Relaxed structures: ScTa2Ru

Films of ScTa2Ru with (010) faces were cut to different thicknesses. Each has the bulk's composition, and bare surfaces. Indices refer to the conventional cell of the ordered crystal (Immm). The in-plane lattice was held at the bulk's, and all atoms relaxed.

ScTa2Ru (Immm), relaxed in PBEsol:
{"group": "Immm", "cell": {"a": 3.181, "b": 4.494, "c": 9.5}, "sites": [["Ru", "2c", 0, 0, 0.5], ["Sc", "2a", 0, 0, 0], ["Ta", "4j", 0, 0.5, 0.2338]]}

The (010) surface of ScTa2Ru (Immm), 4.5 Å film, relaxed in r2SCAN:
8
Lattice="9.6134 0 0 0 3.1995 0 0 0 15.2499" pbc="T T F"
Sc 4.807 1.6 6.173
Ta 2.038 0 6.587
Ta 7.575 0 6.587
Ru 0 1.6 7.014
Ru 4.807 0 8.236
Ta 2.768 1.6 8.663
Ta 6.845 1.6 8.663
Sc 0 0 9.077

The (010) surface of ScTa2Ru (Immm), 4.5 Å film, relaxed in PBEsol:
8
Lattice="9.4996 0 0 0 3.1807 0 0 0 15.2499" pbc="T T F"
Sc 4.75 1.59 6.191
Ta 2.04 0 6.591
Ta 7.46 0 6.591
Ru 0 1.59 7.016
Ru 4.75 0 8.233
Ta 2.71 1.59 8.659
Ta 6.789 1.59 8.659
Sc 0 0 9.059

The (010) surface of ScTa2Ru (Immm), 6.7 Å film, relaxed in r2SCAN:
12
Lattice="9.6134 0 0 0 3.1995 0 0 0 17.4998" pbc="T T F"
Ta 2.062 0 6.491
Ta 7.551 0 6.491
Ru 0 1.6 6.606
Sc 4.807 1.6 6.557
Sc 0 0 8.75
Ru 4.807 0 8.75
Ta 2.505 1.6 8.75
Ta 7.109 1.6 8.75
Ru 0 1.6 10.893
Sc 4.807 1.6 10.943
Ta 2.062 0 11.008
Ta 7.551 0 11.008

The (010) surface of ScTa2Ru (Immm), 6.7 Å film, relaxed in PBEsol:
12
Lattice="9.4996 0 0 0 3.1807 0 0 0 17.4998" pbc="T T F"
Ta 2.062 0 6.508
Ta 7.437 0 6.508
Ru 0 1.59 6.624
Sc 4.75 1.59 6.555
Sc 0 0 8.75
Ru 4.75 0 8.75
Ta 2.477 1.59 8.75
Ta 7.023 1.59 8.75
Ru 0 1.59 10.875
Sc 4.75 1.59 10.944
Ta 2.062 0 10.992
Ta 7.437 0 10.992

The (010) surface of ScTa2Ru (Immm), 9.0 Å film, relaxed in r2SCAN:
16
Lattice="9.6134 0 0 0 3.1995 0 0 0 19.7497" pbc="T T F"
Ta 2.028 0 6.528
Ta 7.585 0 6.528
Sc 4.807 1.6 6.472
Ru 0 1.6 6.714
Ru 4.807 0 8.627
Ta 2.523 1.6 8.707
Ta 7.09 1.6 8.707
Sc 0 0 8.913
Sc 4.807 1.6 10.837
Ta 2.284 0 11.043
Ta 7.33 0 11.043
Ru 0 1.6 11.122
Ru 4.807 0 13.036
Ta 2.778 1.6 13.221
Ta 6.835 1.6 13.221
Sc 0 0 13.277

The (010) surface of ScTa2Ru (Immm), 9.0 Å film, relaxed in PBEsol:
16
Lattice="9.4996 0 0 0 3.1807 0 0 0 19.7497" pbc="T T F"
Ta 2.032 0 6.548
Ta 7.468 0 6.548
Sc 4.75 1.59 6.483
Ru 0 1.59 6.731
Ru 4.75 0 8.632
Ta 2.489 1.59 8.716
Ta 7.011 1.59 8.716
Sc 0 0 8.909
Sc 4.75 1.59 10.84
Ta 2.261 0 11.034
Ta 7.238 0 11.034
Ru 0 1.59 11.118
Ru 4.75 0 13.019
Ta 2.718 1.59 13.202
Ta 6.781 1.59 13.202
Sc 0 0 13.266
